MgBeSnPbAs4 (I-4)

MgBeSnPbAs4 was modelled from MgBeSn2As4 (I-4) by replacing 50% of the Sn by Pb in an ordered pattern.

How was it computed?
We optimised the atoms and lattice with plane-wave r2SCAN in VASP, keeping the symmetry. We then ran G0W0@r2SCAN (VASP) on the result. For comparison we relaxed it with PBEsol (GPAW).

Computing times, on virtual CPUs of a shared Intel Xeon server
Method | k-points | One run
r2SCAN (VASP) | 6×6×6 | not given
r2SCAN (GPAW) | 6×6×6 | 13 min on 8 CPUs
PBEsol (GPAW) | 6×6×6 | 3.6 min on 2 CPUs
TASK (GPAW) | 6×6×6 | 6.7 min on 2 CPUs
mBEEF (VASP) | 6×6×6 | not given
HSE06 (VASP) | 3×3×3 | not given
PBE0 (VASP) | 3×3×3 | not given
G0W0@r2SCAN (VASP) | 4×4×4 | not given
QSGW (VASP) | 2×2×2 | not given
One run is the wall time to compute the 8-atom cell from scratch, at fixed geometry with those k-points, plus any analysis of its bands, orbitals and charges, which differs between methods. Semilocal runs correct the energies, forces and stresses of HSE06 (VASP) and PBE0 (VASP) for a coarse k-mesh, and a single run's time leaves them out.

The G0W0@r2SCAN gap is rough, as its basis and k-mesh aren't fully converged. Spin-orbit coupling is left out of the properties listed below, though the crystal holds Pb.

Where are the atoms?
The crystal is tetragonal, I-4 (No. 82), with a = 5.828 Å, c = 12.001 Å. Its sites are Be 2d (1/2, 0, 1/4); Mg 2a (0, 0, 0); As 8g (0.285, 0.234, 0.3630); Pb 2b (0, 0, 1/2); Sn 2c (0, 1/2, 1/4).

What does the calculation predict?
Band gap (eV): r2SCAN gives 0.57, G0W0@r2SCAN gives 0.84, PBEsol gives 0.22
Formation energy (eV/atom): r2SCAN gives −0.243, PBEsol gives −0.115
Volume per atom (Å³): r2SCAN gives 25.47, PBEsol gives 25.18
Bulk modulus (GPa): r2SCAN gives 57, PBEsol gives 56

In r2SCAN the gap is direct; the valence edge is mainly As p; the conduction edge is mainly As p and As s. QSGW tends to overestimate gaps. The self-consistent QSGW in the program VASP gives a band gap of 1.04 eV. PBE0 typically makes a semiconductor's gap 0.5 eV too wide. The hybrid PBE0 in the program VASP disagrees on the band gap, giving 1.48 eV.

What is known of its stability?
At 0 K, PBEsol finds no imaginary vibration at the zone centre. Its r2SCAN energy of mixing from MgBeSn2As4 and MgBePb2As4 in the I-4 structure is +6 meV/atom.